Relaxed structures: Ni2Co7

Biaxial strain was applied to Ni2Co7 in the (100) plane. Positive strain is tensile. Indices refer to the conventional cell of the ordered crystal (Immm). On the cubic axes of the simpler crystal in which Co and Ni aren't told apart, (100) is of the type {110}. The atoms and the rest of the lattice relaxed, so that the only stress is the imposed one.

Ni2Co7 (Immm), spin-polarized, relaxed in PBEsol:
{"group": "Immm", "cell": {"a": 2.445, "b": 3.472, "c": 22.059}, "sites": [["Co", "2a", 0, 0, 0], ["Co", "4i", 0, 0, 0.111], ["Co", "4i", 0, 0, 0.3338], ["Co", "4i", 0, 0, 0.4444], ["Ni", "4i", 0, 0, 0.2219]]}

Ni2Co7 (Immm), -1% biaxial strain in the (100) plane, spin-polarized, relaxed in PBEsol:
{"group": "Immm", "cell": {"a": 2.462, "b": 3.437, "c": 21.838}, "sites": [["Co", "2a", 0, 0, 0], ["Co", "4i", 0, 0, 0.111], ["Co", "4i", 0, 0, 0.3338], ["Co", "4i", 0, 0, 0.4444], ["Ni", "4i", 0, 0, 0.2219]]}

Ni2Co7 (Immm), -1% biaxial strain in the (100) plane, spin-polarized, relaxed in r2SCAN:
{"group": "Immm", "cell": {"a": 2.484, "b": 3.473, "c": 22.048}, "sites": [["Co", "2a", 0, 0, 0], ["Co", "4i", 0, 0, 0.1113], ["Co", "4i", 0, 0, 0.3331], ["Co", "4i", 0, 0, 0.4441], ["Ni", "4i", 0, 0, 0.2221]]}

Ni2Co7 (Immm), +1% biaxial strain in the (100) plane, spin-polarized, relaxed in PBEsol:
{"group": "Immm", "cell": {"a": 2.431, "b": 3.506, "c": 22.28}, "sites": [["Co", "2a", 0, 0, 0], ["Co", "4i", 0, 0, 0.111], ["Co", "4i", 0, 0, 0.3339], ["Co", "4i", 0, 0, 0.4444], ["Ni", "4i", 0, 0, 0.2218]]}

Ni2Co7 (Immm), +1% biaxial strain in the (100) plane, spin-polarized, relaxed in r2SCAN:
{"group": "Immm", "cell": {"a": 2.454, "b": 3.543, "c": 22.493}, "sites": [["Co", "2a", 0, 0, 0], ["Co", "4i", 0, 0, 0.1113], ["Co", "4i", 0, 0, 0.333], ["Co", "4i", 0, 0, 0.4441], ["Ni", "4i", 0, 0, 0.2221]]}

Ni2Co7 (Immm), +2% biaxial strain in the (100) plane, spin-polarized, relaxed in PBEsol:
{"group": "Immm", "cell": {"a": 2.417, "b": 3.541, "c": 22.5}, "sites": [["Co", "2a", 0, 0, 0], ["Co", "4i", 0, 0, 0.111], ["Co", "4i", 0, 0, 0.3339], ["Co", "4i", 0, 0, 0.4444], ["Ni", "4i", 0, 0, 0.2218]]}

Ni2Co7 (Immm), +2% biaxial strain in the (100) plane, spin-polarized, relaxed in r2SCAN:
{"group": "Immm", "cell": {"a": 2.442, "b": 3.578, "c": 22.716}, "sites": [["Co", "2a", 0, 0, 0], ["Co", "4i", 0, 0, 0.1113], ["Co", "4i", 0, 0, 0.3329], ["Co", "4i", 0, 0, 0.444], ["Ni", "4i", 0, 0, 0.2221]]}

Ni2Co7 (Immm), +2% biaxial strain in the (100) plane, other dimensions held, spin-polarized, relaxed in PBEsol:
{"group": "Immm", "cell": {"a": 2.445, "b": 3.541, "c": 22.5}, "sites": [["Co", "2a", 0, 0, 0], ["Co", "4i", 0, 0, 0.111], ["Co", "4i", 0, 0, 0.3339], ["Co", "4i", 0, 0, 0.4444], ["Ni", "4i", 0, 0, 0.2218]]}

Ni2Co7 (Immm), +2% biaxial strain in the (100) plane, other dimensions held, spin-polarized, relaxed in r2SCAN:
{"group": "Immm", "cell": {"a": 2.468, "b": 3.578, "c": 22.716}, "sites": [["Co", "2a", 0, 0, 0], ["Co", "4i", 0, 0, 0.1113], ["Co", "4i", 0, 0, 0.3329], ["Co", "4i", 0, 0, 0.4441], ["Ni", "4i", 0, 0, 0.2221]]}
